Relaxed structures: BaAu2P4

In BaAu2P4, a fraction x of the Au atoms was replaced by Cu. Every composition used one cell of 14 atoms with 4 of these sites, and the atoms and the lattice relaxed.

BaAu2P4 (Fddd), relaxed in r2SCAN (VASP):
{"group": "Fddd", "origin": 2, "cell": {"a": 6.453, "b": 9.06, "c": 22.266}, "sites": [["Au", "16g", 0.125, 0.125, 0.4608], ["Ba", "8b", 0.125, 0.125, 0.625], ["P", "32h", 0.0643, 0.0119, 0.0459]]}

Ba2CuAu3P8 (C2), relaxed in PBEsol (GPAW):
{"group": "C2", "cell": {"a": 6.54, "b": 21.528, "c": 5.357, "beta": 126.66}, "sites": [["Au", "2a", 0, 0.341, 0], ["Au", "2a", 0, 0.6607, 0], ["Au", "2b", 0, 0.5874, 0.5], ["Ba", "2a", 0, 0.4966, 0], ["Ba", "2b", 0, 0.7497, 0.5], ["Cu", "2b", 0, 0.9086, 0.5], ["P", "4c", 0.0546, 0.0762, 0.2385], ["P", "4c", 0.0553, 0.1726, 0.7385], ["P", "4c", 0.1696, 0.9246, 0.2461], ["P", "4c", 0.184, 0.3297, 0.7334]]}

BaCuAuP4 (Fdd2), relaxed in PBEsol (GPAW):
{"group": "Fdd2", "cell": {"a": 6.488, "b": 8.427, "c": 21.502}, "sites": [["Au", "8a", 0, 0, 0.3407], ["Ba", "8a", 0, 0, 0.4958], ["Cu", "8a", 0, 0, 0.6561], ["P", "16b", 0.0483, 0.3747, 0.4247], ["P", "16b", 0.0704, 0.1187, 0.079]]}

Ba2Cu3AuP8 (C2), relaxed in PBEsol (GPAW):
{"group": "C2", "cell": {"a": 6.438, "b": 21.41, "c": 5.198, "beta": 127.0}, "sites": [["Au", "2b", 0, 0.5926, 0.5], ["Ba", "2a", 0, 0.4958, 0], ["Ba", "2b", 0, 0.7494, 0.5], ["Cu", "2a", 0, 0.3423, 0], ["Cu", "2a", 0, 0.6563, 0], ["Cu", "2b", 0, 0.9046, 0.5], ["P", "4c", 0.0489, 0.0796, 0.2415], ["P", "4c", 0.0772, 0.1762, 0.7547], ["P", "4c", 0.1788, 0.9219, 0.2497], ["P", "4c", 0.18, 0.3267, 0.7495]]}

BaCu2P4 (Fddd), relaxed in r2SCAN (VASP):
{"group": "Fddd", "origin": 2, "cell": {"a": 6.283, "b": 8.504, "c": 22.028}, "sites": [["Ba", "8b", 0.125, 0.125, 0.625], ["Cu", "16g", 0.125, 0.125, 0.4676], ["P", "32h", 0.0702, 0.0034, 0.0461]]}

BaCu2P4 (Fddd), relaxed in PBEsol (GPAW):
{"group": "Fddd", "origin": 2, "cell": {"a": 6.384, "b": 8.158, "c": 21.318}, "sites": [["Ba", "8b", 0.125, 0.125, 0.625], ["Cu", "16g", 0.125, 0.125, 0.4702], ["P", "32h", 0.0686, 0.2521, 0.202]]}
